Relaxed structures: Si2GeSn

Biaxial strain was applied to Si2GeSn in the (001) plane. Positive strain is tensile. The atoms and the rest of the lattice relaxed, so that the only stress is the imposed one.

Si2GeSn (P-4m2), -1.5% biaxial strain in the (001) plane, relaxed in PBE (GPAW):
{"group": "P-4m2", "cell": {"a": 4.063, "c": 5.92}, "sites": [["Ge", "1c", 0.5, 0.5, 0.5], ["Si", "2g", 0, 0.5, 0.732], ["Sn", "1a", 0, 0, 0]]}

Si2GeSn (P-4m2), -0.75% biaxial strain in the (001) plane, relaxed in PBE (GPAW):
{"group": "P-4m2", "cell": {"a": 4.094, "c": 5.886}, "sites": [["Ge", "1c", 0.5, 0.5, 0.5], ["Si", "2g", 0, 0.5, 0.7321], ["Sn", "1a", 0, 0, 0]]}

Si2GeSn (P-4m2), +0.75% biaxial strain in the (001) plane, relaxed in PBE (GPAW):
{"group": "P-4m2", "cell": {"a": 4.156, "c": 5.819}, "sites": [["Ge", "1c", 0.5, 0.5, 0.5], ["Si", "2g", 0, 0.5, 0.7324], ["Sn", "1a", 0, 0, 0]]}

Si2GeSn (P-4m2), +1.5% biaxial strain in the (001) plane, relaxed in PBE (GPAW):
{"group": "P-4m2", "cell": {"a": 4.187, "c": 5.784}, "sites": [["Ge", "1c", 0.5, 0.5, 0.5], ["Si", "2g", 0, 0.5, 0.7325], ["Sn", "1a", 0, 0, 0]]}

Si2GeSn (P-4m2), +1.5% biaxial strain in the (001) plane, other dimensions held, relaxed in PBE (GPAW):
{"group": "P-4m2", "cell": {"a": 4.187, "c": 5.852}, "sites": [["Ge", "1c", 0.5, 0.5, 0.5], ["Si", "2g", 0, 0.5, 0.7326], ["Sn", "1a", 0, 0, 0]]}
